Monoclinic ReMoS2Se2 from first principles

This crystal was built from MoSSe (P-3m1; itself made from MoS2 by substitution) by replacing 50% of the Mo by Re in an ordered pattern.

Method
PBE+D3(BJ): plane-wave DFT (VASP), gave the structure

Computing times, on virtual CPUs of a shared server
Method | k-points | One run
PBE+D3(BJ) (VASP) | 10×6×10 | 3.4 min on 8 CPUs
One run is the wall time to compute the 12-atom cell from scratch, at fixed geometry with those k-points, plus any analysis of its bands, orbitals and charges, which differs between methods.

The density of states is a broadened average over interpolated bands, and can be 20% or more from the value at the Fermi level itself. The formation energy's elemental references include the S8 molecule.

Structure
data_ReMoS2Se2
_symmetry_space_group_name_H-M 'C2/m'
_symmetry_Int_Tables_number 12
_cell_length_a 25.441
_cell_length_b 3.171
_cell_length_c 5.523
_cell_angle_alpha 90
_cell_angle_beta 102.41
_cell_angle_gamma 90
loop_
_atom_site_label
_atom_site_fract_x
_atom_site_fract_y
_atom_site_fract_z
S1 0.0606 0 0.728
S2 0.5561 0 0.2245
Se1 0.8112 0 0.1458
Se2 0.3072 0 0.6418
Re1 0.3803 0 0.0302
Mo1 0.1202 0 0.4376

Properties
Formation energy (eV/atom): PBE+D3(BJ) gives −0.556
Density of states within 0.4 eV of E_F (states/eV per atom): PBE+D3(BJ) gives 0.41